Computed properties of CuSnCl3 (Pm)

CuSnCl3 was derived from AgSnCl3 (P1) by replacing Ag by Cu.

The geometry is from PBEsol (VASP, 520 eV cutoff) under symmetry constraints. Single-point runs followed with G0W0@r2SCAN (VASP). Values from the machine-learned potential MACE-MPA-0 follow a separate relaxation.

Computing times, on virtual CPUs of a shared Intel Xeon server
Method | k-points | One run
PBEsol (VASP) | 6×5×4 | not given
r2SCAN (GPAW) | 6×5×4 | 4.3 min on 2 CPUs
TASK (VASP) | 6×5×4 | not given
DD-r2SCANH (VASP) | 4×3×2 | not given
HSE06 (VASP) | 4×3×2 | not given
G0W0@r2SCAN (VASP) | 4×3×4 | not given
evGW0@r2SCAN (VASP) | 3×2×3 | not given
MACE-MPA-0 | n/a | under 1 s on 1 CPU
One run is the wall time to compute the 5-atom cell from scratch, at fixed geometry with those k-points, plus any analysis of its bands, orbitals and charges, which differs between methods. One run of DD-r2SCANH (VASP) leaves out the run for its permittivity.

The G0W0@r2SCAN gap is rough, as its basis and k-mesh aren't fully converged.

Monoclinic, Pm (No. 6), with a = 5.759 Å, b = 3.999 Å, c = 5.908 Å, β = 102.6°
Cl 1b (0.536, 1/2, 0.938), 1a (0.030, 0, 0.827), 1b (0.090, 1/2, 0.368)
Cu 1b (0.939, 1/2, 0.977)
Sn 1a (0.379, 0, 0.607)

Band gap (eV): PBEsol gives 1.88, G0W0@r2SCAN gives 2.92
Formation energy (eV/atom): PBEsol gives −0.775, MACE-MPA-0 gives −0.866
Volume per atom (Å³): PBEsol gives 26.55, MACE-MPA-0 gives 30.05
Bulk modulus (GPa): PBEsol gives 14, MACE-MPA-0 gives 9
Harmonic-mean electron mass (m_e): PBEsol gives 0.601
Shear modulus (GPa): PBEsol gives 7, MACE-MPA-0 gives 5

In PBEsol the gap is indirect; the valence edge is mainly Cu d; the conduction edge is mainly Sn p. The self-consistent evGW0@r2SCAN in the program VASP gives a band gap of 3.21 eV. The hybrid DD-r2SCANH in the program VASP disagrees on the band gap, giving 3.95 eV. TASK in the program VASP disagrees on the harmonic-mean electron mass, giving 0.784 m_e. r2SCAN in the program VASP has no result, as it relaxes the parent to another structure.

At 0 K, PBEsol finds no imaginary vibration at the zone centre, though r2SCAN in the program GPAW finds it unstable against strain.